Relaxed structures: FeSe2

In FeSe2, one Se atom in 16 was replaced by S, Sb or I. All runs used one cell of 24 atoms, in which the atoms and the lattice relaxed.

S substituting for Se in FeSe2 (Pnnm), 1 in 16, relaxed in PBEsol (Quantum ESPRESSO):
24
Lattice="-4.7177 5.6799 0 -4.6884 -5.6556 0 4.7031 -0.0122 7.0645" pbc="T T T"
Fe -4.654 -5.596 0
S -3.644 -3.581 0
Se -5.689 -2.094 0
Fe -4.705 0.006 0
Se -3.68 2.092 0
Se -5.735 3.621 0
Fe -2.379 -2.843 1.721
Se -3.384 -0.751 1.758
Se -6.035 0.766 1.76
Se -1.317 0.768 1.765
Fe -2.354 2.839 1.77
Se -3.382 4.928 1.764
Se -3.676 -3.582 3.525
Se -1.035 -2.081 3.512
Fe -4.706 0.008 3.533
Fe -0.003 -0.004 3.532
Se -3.69 2.086 3.54
Se -1.049 3.586 3.553
Se -1.303 -4.899 5.299
Fe -2.339 -2.829 5.294
Se 1.319 -0.763 5.307
Se -3.367 -0.74 5.301
Se -1.332 0.754 5.304
Fe -2.393 2.825 5.344

Sb substituting for Se in FeSe2 (Pnnm), 1 in 16, spin-polarized, relaxed in PBEsol (Quantum ESPRESSO):
24
Lattice="-4.7527 5.7009 0 -4.813 -5.7509 0 4.7828 0.025 7.0752" pbc="T T T"
Sb -3.789 -3.658 0
Se -5.876 -2.088 0
Fe -4.777 0.004 0
Se -3.72 2.068 0
Se -5.827 3.562 0
Fe -4.815 5.605 0
Fe -2.353 -2.856 1.848
Se -3.426 -0.792 1.776
Se -6.124 0.756 1.772
Se -1.348 0.753 1.765
Fe -2.395 2.853 1.787
Se -3.43 4.929 1.769
Se -3.754 -3.655 3.537
Fe -4.777 -0.019 3.531
Fe 0.006 0.006 3.544
Se -3.723 2.071 3.538
Se -0.992 3.648 3.501
Se -1.022 -2.078 3.574
Fe -2.323 2.87 5.228
Se -1.378 -4.973 5.31
Fe -2.425 -2.872 5.289
Se -3.46 -0.797 5.306
Se 1.357 -0.767 5.299
Se -1.341 0.781 5.304

I substituting for Se in FeSe2 (Pnnm), 1 in 16, spin-polarized, relaxed in PBEsol (Quantum ESPRESSO):
24
Lattice="-4.779 5.724 0 -4.7944 -5.7368 0 4.7867 0.0064 7.1375" pbc="T T T"
I -3.748 -3.64 0
Se -5.98 -2.006 0
Fe -4.796 -0.007 0
Se -3.73 2.085 0
Se -5.814 3.601 0
Fe -4.809 5.653 0
Fe -2.342 -2.855 1.841
Se -3.438 -0.764 1.799
Se -1.357 0.747 1.792
Se -6.101 0.761 1.807
Fe -2.399 2.868 1.777
Se -3.456 4.949 1.803
Se -1.029 3.633 3.538
Se -3.726 -3.636 3.578
Se -1.037 -2.097 3.599
Fe -4.783 -0.007 3.569
Fe 0.004 -0.001 3.568
Se -3.718 2.094 3.56
Se -1.364 -4.984 5.346
Se -3.464 -0.782 5.334
Se 1.349 -0.758 5.338
Se -1.314 0.767 5.33
Fe -2.334 2.876 5.296
Fe -2.406 -2.862 5.36
